Relaxed structures: Mg6SeTe5

The amount of Bi in Mg6SeTe5 was varied, by putting it in place of one Te atom (site 2 of 5) in cells of 48 and 12 atoms. In each cell the atoms and the lattice relaxed.

Bi substituting for Te (site 2 of 5) in Mg6SeTe5 (P3m1), 5% Bi, spin-polarized, relaxed in PBE (VASP):
{"group": "P3m1", "cell": {"a": 9.08, "c": 22.359}, "sites": [["Bi", "1a", 0, 0, 0.2883], ["Mg", "1a", 0, 0, 0.1606], ["Mg", "1a", 0, 0, 0.5106], ["Mg", "1a", 0, 0, 0.8266], ["Mg", "1b", "1/3", "2/3", 0.3387], ["Mg", "1b", "1/3", "2/3", 0.6568], ["Mg", "1b", "1/3", "2/3", 0.9971], ["Mg", "3d", 0.0001, 0.5, 0.8257], ["Mg", "3d", 0.0017, 0.5009, 0.5117], ["Mg", "3d", 0.3329, 0.1664, 0.6562], ["Mg", "3d", 0.335, 0.1675, 0.3422], ["Mg", "3d", 0.3353, 0.1676, 0.9952], ["Mg", "3d", 0.5004, 0.0008, 0.1671], ["Se", "1a", 0, 0, 0.6265], ["Se", "3d", 0.0006, 0.5003, 0.6273], ["Te", "1a", 0, 0, 0.9528], ["Te", "1b", "1/3", "2/3", 0.1239], ["Te", "1b", "1/3", "2/3", 0.4655], ["Te", "1b", "1/3", "2/3", 0.7826], ["Te", "3d", 0.0015, 0.5008, 0.9518], ["Te", "3d", 0.3329, 0.1665, 0.7825], ["Te", "3d", 0.3349, 0.1675, 0.4679], ["Te", "3d", 0.3376, 0.1688, 0.1212], ["Te", "3d", 0.5002, 0.0005, 0.2945]]}

Bi substituting for Te (site 2 of 5) in Mg6SeTe5 (P3m1), 20% Bi, relaxed in PBE (VASP):
12
Lattice="4.4928 0 0 -2.2464 3.8909 0 0 0 23.0002" pbc="T T T"
Te 2.246 1.297 2.642
Mg 0 0 3.666
Bi 0 0 6.608
Mg 2.246 1.297 8.062
Te 2.246 1.297 10.868
Mg 0 0 11.896
Se 0 0 14.478
Mg 2.246 1.297 15.175
Te 2.246 1.297 17.986
Mg 0 0 19.001
Te 0 0 21.812
Mg 2.246 1.297 22.828
